Computed properties of NbW2Mo3 (Cmmm)

The starting structure is a calculated one from the Alexandria database (agm003414972).

How was it computed?
r2SCAN: meta-GGA DFT (our DFT code), gave the structure
HSE06: hybrid DFT (our DFT code), at the r2SCAN geometry
PBEsol: plane-wave DFT (our DFT code), relaxed for itself
PET-MAD-S 1.6: machine-learned potential, relaxed for itself

Computing times, on virtual CPUs of a shared AMD EPYC server
Method | k-points | One run
r2SCAN (our DFT code) | 9×9×8 | 54 s on 1 CPU
r2SCAN (VASP) | 9×9×8 | not given
PBEsol (our DFT code) | 9×9×8 | 45 s on 1 CPU
r2SCAN+D3(BJ)-ATM (our DFT code) | 9×9×8 | 29 s on 1 CPU
HSE06 (our DFT code) | 9×9×8 | 40 s on 8 CPUs
HISS (our DFT code) | 9×9×8 | 41 s on 8 CPUs
PET-MAD-S 1.6 | n/a | under 1 s on 1 CPU
One run is the wall time to compute the 6-atom cell from scratch, at fixed geometry with those k-points, plus any analysis of its bands, orbitals and charges, which differs between methods.

HSE06 tends to make a metal's bands too wide and its moments too large, so a GGA is often nearer to measurement. The density of states is a broadened average over interpolated bands, and can be 20% or more from the value at the Fermi level itself.

Where are the atoms?
The crystal is orthorhombic, Cmmm (No. 65), with a = 4.502 Å, b = 9.554 Å, c = 4.481 Å. Its sites are Nb 2a (0, 0, 0); Mo 2c (0, 1/2, 1/2), 4j (0, 0.168, 1/2); W 4i (0, 0.331, 0).

What is known of its stability?
At 0 K, PBEsol finds no imaginary vibration at the zone centre.

What does the calculation predict?
Formation energy (eV/atom): r2SCAN gives −0.056, PBEsol gives −0.057, PET-MAD-S 1.6 gives −0.031
Volume per atom (Å³): r2SCAN gives 16.06, PBEsol gives 15.76, PET-MAD-S 1.6 gives 16.15
Bulk modulus (GPa): PBEsol gives 277, PET-MAD-S 1.6 gives 189
Density of states at E_F (states/eV per atom): r2SCAN gives 0.45, HSE06 gives 0.37, PBEsol gives 0.48
Shear modulus (GPa): PBEsol gives 126, PET-MAD-S 1.6 gives 95
Debye temperature from elasticity (K): PBEsol gives 411, PET-MAD-S 1.6 gives 358
Highest phonon at Γ (cm⁻¹): PBEsol gives 267, PET-MAD-S 1.6 gives 238

It has no band gap in r2SCAN, and the states at the Fermi level are mainly Mo d and W d. It has none in HSE06 or HISS either.